Relaxed structures: BaAlGeF

In BaAlGeF, every Al atom was replaced by Sc or Ga. Each began in the structure of BaAlGeF, and the atoms and the lattice relaxed within its symmetry.

BaAlGeF (P4/nmm), relaxed in r2SCAN (VASP):
{"group": "P4/nmm", "origin": 2, "cell": {"a": 4.223, "c": 9.885}, "sites": [["Al", "2a", 0.25, 0.75, 0], ["Ba", "2c", 0.25, 0.25, 0.6585], ["F", "2b", 0.25, 0.75, 0.5], ["Ge", "2c", 0.25, 0.25, 0.1548]]}

BaAlGeF (P4/nmm), relaxed in PBEsol (Quantum ESPRESSO):
{"group": "P4/nmm", "origin": 2, "cell": {"a": 4.211, "c": 9.734}, "sites": [["Al", "2a", 0.25, 0.75, 0], ["Ba", "2c", 0.25, 0.25, 0.6589], ["F", "2b", 0.25, 0.75, 0.5], ["Ge", "2c", 0.25, 0.25, 0.159]]}

BaAlGeF (P4/nmm), relaxed in optB88-vdW (VASP):
{"group": "P4/nmm", "origin": 2, "cell": {"a": 4.258, "c": 9.82}, "sites": [["Al", "2a", 0.25, 0.75, 0], ["Ba", "2c", 0.25, 0.25, 0.6581], ["F", "2b", 0.25, 0.75, 0.5], ["Ge", "2c", 0.25, 0.25, 0.1606]]}

BaAlGeF (P4/nmm), relaxed in SG4 (VASP):
{"group": "P4/nmm", "origin": 2, "cell": {"a": 4.205, "c": 9.672}, "sites": [["Al", "2a", 0.25, 0.75, 0], ["Ba", "2c", 0.25, 0.25, 0.6598], ["F", "2b", 0.25, 0.75, 0.5], ["Ge", "2c", 0.25, 0.25, 0.1602]]}

BaScGeF (P4/nmm), relaxed in PBEsol (Quantum ESPRESSO):
{"group": "P4/nmm", "origin": 2, "cell": {"a": 4.635, "c": 9.135}, "sites": [["Ba", "2c", 0.25, 0.25, 0.6442], ["F", "2b", 0.25, 0.75, 0.5], ["Ge", "2c", 0.25, 0.25, 0.1518], ["Sc", "2a", 0.25, 0.75, 0]]}

BaScGeF (P4/nmm), relaxed in SG4 (VASP):
{"group": "P4/nmm", "origin": 2, "cell": {"a": 4.637, "c": 9.11}, "sites": [["Ba", "2c", 0.25, 0.25, 0.6445], ["F", "2b", 0.25, 0.75, 0.5], ["Ge", "2c", 0.25, 0.25, 0.1533], ["Sc", "2a", 0.25, 0.75, 0]]}

BaGaGeF (P4/nmm), relaxed in PBEsol (Quantum ESPRESSO):
{"group": "P4/nmm", "origin": 2, "cell": {"a": 4.236, "c": 9.62}, "sites": [["Ba", "2c", 0.25, 0.25, 0.6595], ["F", "2b", 0.25, 0.75, 0.5], ["Ga", "2a", 0.25, 0.75, 0], ["Ge", "2c", 0.25, 0.25, 0.1625]]}

BaGaGeF (P4/nmm), relaxed in optB88-vdW (VASP):
{"group": "P4/nmm", "origin": 2, "cell": {"a": 4.308, "c": 9.664}, "sites": [["Ba", "2c", 0.25, 0.25, 0.6582], ["F", "2b", 0.25, 0.75, 0.5], ["Ga", "2a", 0.25, 0.75, 0], ["Ge", "2c", 0.25, 0.25, 0.1657]]}

BaGaGeF (P4/nmm), relaxed in SG4 (VASP):
{"group": "P4/nmm", "origin": 2, "cell": {"a": 4.228, "c": 9.551}, "sites": [["Ba", "2c", 0.25, 0.25, 0.6607], ["F", "2b", 0.25, 0.75, 0.5], ["Ga", "2a", 0.25, 0.75, 0], ["Ge", "2c", 0.25, 0.25, 0.1637]]}

BaScGeF (P4/nmm), held on the lattice of BaAlGeF, relaxed in r2SCAN (VASP):
{"group": "P4/nmm", "origin": 2, "cell": {"a": 4.23, "c": 9.852}, "sites": [["Ba", "2c", 0.25, 0.25, 0.6512], ["F", "2b", 0.25, 0.75, 0.5], ["Ge", "2c", 0.25, 0.25, 0.1659], ["Sc", "2a", 0.25, 0.75, 0]]}

BaScGeF (P4/nmm), held on the lattice of BaAlGeF, relaxed in PBEsol (Quantum ESPRESSO):
{"group": "P4/nmm", "origin": 2, "cell": {"a": 4.22, "c": 9.696}, "sites": [["Ba", "2c", 0.25, 0.25, 0.651], ["F", "2b", 0.25, 0.75, 0.5], ["Ge", "2c", 0.25, 0.25, 0.1689], ["Sc", "2a", 0.25, 0.75, 0]]}

BaScGeF (P4/nmm), held on the lattice of BaAlGeF, relaxed in SG4 (VASP):
{"group": "P4/nmm", "origin": 2, "cell": {"a": 4.214, "c": 9.631}, "sites": [["Ba", "2c", 0.25, 0.25, 0.651], ["F", "2b", 0.25, 0.75, 0.5], ["Ge", "2c", 0.25, 0.25, 0.171], ["Sc", "2a", 0.25, 0.75, 0]]}
